Relaxed structures: Pd7SnP2Te2

In Pd7SnP2Te2, one Te atom in 4 was replaced by Cl, As or Sb. All runs used one cell of 24 atoms, in which the atoms and the lattice relaxed.

Pd7SnP2Te2 (I4/mmm), relaxed in r2SCAN:
{"group": "I4/mmm", "cell": {"a": 3.945, "c": 28.602}, "sites": [["P", "4e", 0, 0, 0.118], ["Pd", "2a", 0, 0, 0], ["Pd", "4e", 0, 0, 0.1985], ["Pd", "8g", 0, 0.5, 0.0735], ["Sn", "2b", 0, 0, 0.5], ["Te", "4e", 0, 0, 0.2935]]}

Pd7SnP2Te2 (I4/mmm), relaxed in PBEsol:
{"group": "I4/mmm", "cell": {"a": 3.907, "c": 28.461}, "sites": [["P", "4e", 0, 0, 0.1186], ["Pd", "2a", 0, 0, 0], ["Pd", "4e", 0, 0, 0.1987], ["Pd", "8g", 0, 0.5, 0.0736], ["Sn", "2b", 0, 0, 0.5], ["Te", "4e", 0, 0, 0.2933]]}

Pd7SnP2Te2 (I4/mmm), relaxed in HSE06:
{"group": "I4/mmm", "cell": {"a": 3.93, "c": 28.479}, "sites": [["P", "4e", 0, 0, 0.1183], ["Pd", "2a", 0, 0, 0], ["Pd", "4e", 0, 0, 0.1989], ["Pd", "8g", 0, 0.5, 0.0742], ["Sn", "2b", 0, 0, 0.5], ["Te", "4e", 0, 0, 0.2932]]}

Pd7SnP2Te2 (I4/mmm), relaxed in HSEsol:
{"group": "I4/mmm", "cell": {"a": 3.89, "c": 28.246}, "sites": [["P", "4e", 0, 0, 0.1186], ["Pd", "2a", 0, 0, 0], ["Pd", "4e", 0, 0, 0.1992], ["Pd", "8g", 0, 0.5, 0.074], ["Sn", "2b", 0, 0, 0.5], ["Te", "4e", 0, 0, 0.2936]]}

Cl substituting for Te in Pd7SnP2Te2 (I4/mmm), 1 in 4, relaxed in r2SCAN:
24
Lattice="-3.9273 3.9273 0 -3.9291 -3.9291 0 1.9646 1.9646 14.2853" pbc="T T T"
Pd -3.928 -0.001 0.014
Sn -1.964 1.964 0
Pd -3.928 -1.974 2.118
Pd -5.902 -0.001 2.118
Pd -1.955 -0.001 2.118
Pd -3.929 1.972 2.118
P -3.928 -0.001 3.362
P 0 0 3.444
Pd -3.928 -0.001 5.632
Pd 0 0 5.716
Te -1.965 -1.965 5.924
Te -1.964 1.964 5.916
Te -3.928 -0.001 8.337
Cl 0 0 8.372
Pd -1.965 -1.965 8.632
Pd -1.964 1.964 8.624
P -1.965 -1.965 10.892
P -1.964 1.964 10.884
Pd -1.965 0.002 12.163
Pd -3.925 1.962 12.163
Pd -0.002 1.965 12.163
Pd -1.962 3.925 12.163
Pd -1.965 -1.965 14.272
Sn 0 0 14.28

Cl substituting for Te in Pd7SnP2Te2 (I4/mmm), 1 in 4, relaxed in PBEsol:
24
Lattice="-3.8895 3.8895 0 -3.8909 -3.8909 0 1.9455 1.9455 14.2116" pbc="T T T"
Pd -3.89 -0.001 0.016
Sn -1.945 1.945 0.002
Pd -3.89 -1.956 2.11
Pd -5.845 0 2.11
Pd -1.935 -0.001 2.11
Pd -3.89 1.954 2.11
P -3.89 -0.001 3.359
P 0 0 3.446
Pd -3.89 -0.001 5.61
Pd 0 0 5.707
Te -1.945 -1.945 5.896
Te -1.945 1.945 5.887
Te -3.89 -0.001 8.288
Cl 0 0 8.307
Pd -1.945 -1.945 8.572
Pd -1.945 1.945 8.564
P -1.945 -1.945 10.821
P -1.945 1.945 10.812
Pd -1.946 0.002 12.101
Pd -3.887 1.944 12.101
Pd -0.002 1.946 12.101
Pd -1.944 3.887 12.101
Pd -1.945 -1.945 14.2
Sn 0 0 14.209

Cl substituting for Te in Pd7SnP2Te2 (I4/mmm), 1 in 4, relaxed in HSE06:
24
Lattice="-3.9258 3.9258 0 -3.9257 -3.9257 0 1.9628 1.9628 14.1862" pbc="T T T"
Pd -3.926 0 0.026
Pd 0 0 -0.001
Sn -1.963 1.963 0.001
Pd -3.925 -1.971 2.122
Pd -5.897 0.001 2.122
Pd -1.954 -0.001 2.122
Pd -3.927 1.971 2.122
P -3.926 0 3.351
P 0 0 3.423
Pd -3.926 0 5.607
Pd 0 0 5.682
Te -1.963 -1.963 5.887
Te -1.963 1.963 5.88
Cl 0 0 8.15
Te -3.926 0 8.274
Pd -1.963 -1.963 8.586
Pd -1.963 1.963 8.579
P -1.963 -1.963 10.824
P -1.963 1.963 10.813
Pd -1.964 0.002 12.074
Pd -3.923 1.962 12.074
Pd -0.002 1.964 12.074
Pd -1.962 3.923 12.074
Sn 0 0 14.181

Cl substituting for Te in Pd7SnP2Te2 (I4/mmm), 1 in 4, relaxed in HSEsol:
24
Lattice="-3.8829 3.8829 0 -3.8827 -3.8827 0 1.9413 1.9413 14.0659" pbc="T T T"
Pd -3.883 0 0.027
Pd 0 0 -0.001
Sn -1.941 1.941 0
Pd -3.882 -1.95 2.1
Pd -5.833 0.001 2.1
Pd -1.932 -0.001 2.1
Pd -3.884 1.95 2.1
P -3.883 0 3.332
P 0 0 3.407
Pd -3.883 0 5.567
Pd 0 0 5.652
Te -1.941 -1.941 5.825
Te -1.941 1.941 5.818
Cl 0 0 8.107
Te -3.883 0 8.215
Pd -1.941 -1.941 8.498
Pd -1.941 1.941 8.49
P -1.941 -1.941 10.719
P -1.941 1.941 10.708
Pd -1.943 0.002 11.976
Pd -3.88 1.94 11.976
Pd -0.002 1.943 11.976
Pd -1.94 3.88 11.976
Sn 0 0 14.06

As substituting for Te in Pd7SnP2Te2 (I4/mmm), 1 in 4, relaxed in r2SCAN:
24
Lattice="-3.911 3.911 0 -3.911 -3.911 0 1.9555 1.9555 14.3802" pbc="T T T"
Pd 0 0 0.001
Pd -3.912 -1.957 2.128
Pd -5.868 -0.001 2.128
Pd -1.954 0.001 2.128
Pd -3.91 1.957 2.128
P -3.911 0 3.415
P 0 0 3.43
Pd -3.911 0 5.715
Pd 0 0 5.765
Te -1.956 -1.956 5.995
Te -1.956 1.956 5.997
As 0 0 8.309
Te -3.911 0 8.434
Pd -1.956 -1.956 8.672
Pd -1.956 1.956 8.674
P -1.956 -1.956 10.953
P -1.956 1.956 10.956
Pd -1.955 0 12.247
Pd -3.911 1.956 12.247
Pd 0 1.955 12.247
Pd -1.956 3.911 12.247
Sn -3.911 0 14.374
Sn 0 0 14.376
Pd -1.956 1.956 14.375

As substituting for Te in Pd7SnP2Te2 (I4/mmm), 1 in 4, relaxed in PBEsol:
24
Lattice="-3.8766 3.8766 0 -3.8766 -3.8766 0 1.9383 1.9383 14.2992" pbc="T T T"
Pd 0 0 0.002
Pd -3.877 -1.939 2.117
Pd -5.816 0 2.117
Pd -1.937 0 2.117
Pd -3.876 1.939 2.117
P -3.877 0 3.41
P 0 0 3.423
Pd -3.877 0 5.692
Pd 0 0 5.728
Te -1.938 -1.938 5.962
Te -1.938 1.938 5.964
As 0 0 8.261
Te -3.877 0 8.387
Pd -1.938 -1.938 8.615
Pd -1.938 1.938 8.617
P -1.938 -1.938 10.879
P -1.938 1.938 10.882
Pd -1.938 -0.001 12.179
Pd -3.877 1.939 12.179
Pd 0.001 1.938 12.179
Pd -1.939 3.877 12.179
Sn -3.877 0 14.294
Sn 0 0 14.294
Pd -1.938 1.938 14.295

As substituting for Te in Pd7SnP2Te2 (I4/mmm), 1 in 4, relaxed in HSE06:
24
Lattice="-3.8973 3.8973 0 -3.8973 -3.8973 0 1.9486 1.9486 14.3349" pbc="T T T"
Pd 0 0 0.003
Pd -3.898 -1.948 2.138
Pd -5.846 0 2.138
Pd -1.949 0 2.138
Pd -3.897 1.949 2.138
P -3.897 0 3.416
P 0 0 3.421
Pd -3.897 0 5.712
Pd 0 0 5.744
Te -1.949 -1.949 5.989
Te -1.949 1.949 5.994
As 0 0 8.262
Te -3.897 0 8.4
Pd -1.949 -1.949 8.636
Pd -1.949 1.949 8.64
P -1.949 -1.949 10.912
P -1.949 1.949 10.916
Pd -1.949 -0.001 12.194
Pd -3.898 1.949 12.194
Pd 0.001 1.949 12.194
Pd -1.949 3.898 12.194
Sn -3.897 0 14.327
Sn 0 0 14.328
Pd -1.949 1.949 14.329

As substituting for Te in Pd7SnP2Te2 (I4/mmm), 1 in 4, relaxed in HSEsol:
24
Lattice="-3.8585 3.8585 0 -3.8586 -3.8586 0 1.9293 1.9293 14.2092" pbc="T T T"
Pd 0 0 0.002
Pd -3.859 -1.929 2.111
Pd -5.788 0 2.111
Pd -1.929 0 2.111
Pd -3.858 1.929 2.111
P -3.859 0 3.391
P 0 0 3.399
Pd -3.859 0 5.667
Pd 0 0 5.699
Te -1.929 -1.929 5.924
Te -1.929 1.929 5.929
As 0 0 8.205
Te -3.859 0 8.336
Pd -1.929 -1.929 8.554
Pd -1.929 1.929 8.558
P -1.929 -1.929 10.81
P -1.929 1.929 10.814
Pd -1.929 -0.001 12.094
Pd -3.859 1.929 12.094
Pd 0.001 1.929 12.094
Pd -1.929 3.859 12.094
Sn -3.859 0 14.203
Sn 0 0 14.203
Pd -1.929 1.929 14.204

Sb substituting for Te in Pd7SnP2Te2 (I4/mmm), 1 in 4, relaxed in r2SCAN:
24
Lattice="-3.932 3.932 0 -3.9317 -3.9317 0 1.9659 1.9659 14.4058" pbc="T T T"
Pd 0 0 0.003
Pd -3.933 -1.962 2.114
Pd -5.894 -0.001 2.114
Pd -1.97 0.001 2.114
Pd -3.931 1.962 2.114
P -3.932 0 3.411
P 0 0 3.381
Pd -3.932 0 5.725
Pd 0 0 5.701
Te -1.966 -1.966 5.998
Te -1.966 1.966 6.001
Sb 0 0 8.382
Te -3.932 0 8.46
Pd -1.966 -1.966 8.706
Pd -1.966 1.966 8.711
P -1.966 -1.966 11
P -1.966 1.966 11.005
Pd -1.965 -0.001 12.286
Pd -3.933 1.967 12.286
Pd 0.001 1.965 12.286
Pd -1.967 3.933 12.286
Sn -3.932 0 14.399
Sn 0 0 14.402
Pd -1.966 1.966 14.393

Sb substituting for Te in Pd7SnP2Te2 (I4/mmm), 1 in 4, relaxed in PBEsol:
24
Lattice="-3.8965 3.8965 0 -3.8963 -3.8963 0 1.9482 1.9482 14.3244" pbc="T T T"
Pd 0 0 0.003
Pd -3.897 -1.944 2.103
Pd -5.841 0 2.103
Pd -1.952 0.001 2.103
Pd -3.896 1.944 2.103
P -3.896 0 3.407
P 0 0 3.378
Pd -3.896 0 5.701
Pd 0 0 5.668
Te -1.948 -1.948 5.966
Te -1.948 1.948 5.97
Sb 0 0 8.342
Te -3.896 0 8.408
Pd -1.948 -1.948 8.648
Pd -1.948 1.948 8.652
P -1.948 -1.948 10.923
P -1.948 1.948 10.928
Pd -1.948 -0.001 12.215
Pd -3.898 1.949 12.215
Pd 0.001 1.948 12.215
Pd -1.949 3.898 12.215
Sn -3.896 0 14.318
Sn 0 0 14.32
Pd -1.948 1.948 14.311

Sb substituting for Te in Pd7SnP2Te2 (I4/mmm), 1 in 4, relaxed in HSE06:
24
Lattice="-3.9173 3.9173 0 -3.917 -3.917 0 1.9585 1.9585 14.3633" pbc="T T T"
Pd 0 0 0.005
Pd -3.918 -1.953 2.124
Pd -5.87 -0.001 2.124
Pd -1.964 0.001 2.124
Pd -3.916 1.953 2.124
P -3.917 0 3.412
P 0 0 3.373
Pd -3.917 0 5.723
Pd 0 0 5.684
Te -1.959 -1.959 5.993
Te -1.959 1.959 6
Sb 0 0 8.343
Te -3.917 0 8.426
Pd -1.959 -1.959 8.672
Pd -1.959 1.959 8.679
P -1.959 -1.959 10.959
P -1.959 1.959 10.966
Pd -1.959 -0.001 12.233
Pd -3.919 1.958 12.233
Pd 0.001 1.959 12.233
Pd -1.958 3.919 12.233
Pd -1.959 1.959 14.348
Sn -3.917 0 14.355
Sn 0 0 14.357

Sb substituting for Te in Pd7SnP2Te2 (I4/mmm), 1 in 4, relaxed in HSEsol:
24
Lattice="-3.878 3.878 0 -3.878 -3.878 0 1.939 1.939 14.2371" pbc="T T T"
Pd 0 0 0.004
Pd -3.879 -1.934 2.098
Pd -5.812 -0.001 2.098
Pd -1.944 0.001 2.098
Pd -3.877 1.934 2.098
P -3.878 0 3.39
P 0 0 3.352
Pd 0 0 5.639
Pd -3.878 0 5.679
Te -1.939 -1.939 5.928
Te -1.939 1.939 5.934
Sb 0 0 8.283
Te -3.878 0 8.363
Pd -1.939 -1.939 8.587
Pd -1.939 1.939 8.594
P -1.939 -1.939 10.855
P -1.939 1.939 10.863
Pd -1.939 -0.001 12.133
Pd -3.879 1.939 12.133
Pd 0.001 1.939 12.133
Pd -1.939 3.879 12.133
Sn -3.878 0 14.23
Sn 0 0 14.232
Pd -1.939 1.939 14.223
